Relaxed structures: Pb3CdSe2Te2

The amount of Sb in Pb3CdSe2Te2 was varied, by putting it in place of one Se atom (next to 6 Pb) in cells of 32 and 16 atoms. In each cell the atoms and the lattice relaxed.

Sb substituting for Se (next to 6 Pb) in Pb3CdSe2Te2 (R3m), 12.5% Sb, spin-polarized, relaxed in PBEsol (Quantum ESPRESSO):
{"group": "R3m", "cell": {"a": 8.71, "c": 42.637}, "sites": [["Cd", "3a", 0, 0, 0.3778], ["Cd", "9b", 0.0022, 0.5011, 0.3777], ["Pb", "3a", 0, 0, 0.1194], ["Pb", "3a", 0, 0, 0.6256], ["Pb", "3a", 0, 0, 0.8781], ["Pb", "9b", 0.0044, 0.5022, 0.626], ["Pb", "9b", 0.1668, 0.3335, 0.4526], ["Pb", "9b", 0.1684, 0.3368, 0.2109], ["Sb", "3a", 0, 0, 0.2523], ["Se", "3a", 0, 0, 0.7439], ["Se", "9b", 0.1667, 0.3335, 0.5847], ["Se", "9b", 0.1676, 0.3352, 0.0779], ["Te", "3a", 0, 0, 0.0078], ["Te", "3a", 0, 0, 0.4964], ["Te", "9b", 0.0009, 0.5005, 0.0049], ["Te", "9b", 0.1668, 0.3336, 0.8315]]}

Sb substituting for Se (next to 6 Pb) in Pb3CdSe2Te2 (R3m), 25% Sb, relaxed in PBEsol (Quantum ESPRESSO):
16
Lattice="-4.343 0 0 2.1715 -3.7611 0 2.1715 -1.2537 28.7152" pbc="T T T"
Pb -2.171 -1.254 1.688
Sb 0 -2.507 3.478
Pb 2.171 -3.761 5.354
Te -2.171 -1.254 7.397
Pb 0 -2.507 9.288
Se 2.171 -3.761 11.103
Cd -2.171 -1.254 12.498
Te 0 -2.507 14.182
Pb 2.171 -3.761 16.146
Se -2.171 -1.254 17.886
Pb 0 -2.507 19.601
Te 2.171 -3.761 21.567
Pb -2.171 -1.254 23.525
Se 0 -2.507 25.269
Cd 2.171 -3.761 26.744
Te -2.171 -1.254 28.353
